Relaxed structures: WMo3Se8

In WMo3Se8, one Mo atom in 9 (site 2 of 2) was replaced by Sc or Ta. All runs used one cell of 36 atoms, in which the atoms and the lattice relaxed.

Sc substituting for Mo (site 2 of 2) in WMo3Se8 (P-6m2), 1 in 9, spin-polarized, relaxed in PBE+D3(BJ) (GPAW):
{"group": "P-62m", "cell": {"a": 5.734, "c": 25.217}, "sites": [["Mo", "2d", "1/3", "2/3", 0.5], ["Mo", "6i", 0, 0.3334, 0.2509], ["Sc", "1b", 0, 0, 0.5], ["Se", "2e", 0, 0, 0.1851], ["Se", "2e", 0, 0, 0.3168], ["Se", "4h", "1/3", "2/3", 0.1851], ["Se", "4h", "1/3", "2/3", 0.3167], ["Se", "6i", 0, 0.3333, 0.0663], ["Se", "6i", 0, 0.349, 0.4331], ["W", "1a", 0, 0, 0], ["W", "2c", "1/3", "2/3", 0]]}

Ta substituting for Mo (site 2 of 2) in WMo3Se8 (P-6m2), 1 in 9, spin-polarized, relaxed in PBE+D3(BJ) (GPAW):
{"group": "P-62m", "cell": {"a": 5.701, "c": 25.296}, "sites": [["Mo", "2d", "1/3", "2/3", 0.5], ["Mo", "6i", 0, 0.6667, 0.2508], ["Se", "2e", 0, 0, 0.1849], ["Se", "2e", 0, 0, 0.3168], ["Se", "4h", "1/3", "2/3", 0.1849], ["Se", "4h", "1/3", "2/3", 0.3167], ["Se", "6i", 0, 0.6612, 0.4335], ["Se", "6i", 0, 0.6667, 0.0664], ["Ta", "1b", 0, 0, 0.5], ["W", "1a", 0, 0, 0], ["W", "2c", "1/3", "2/3", 0]]}
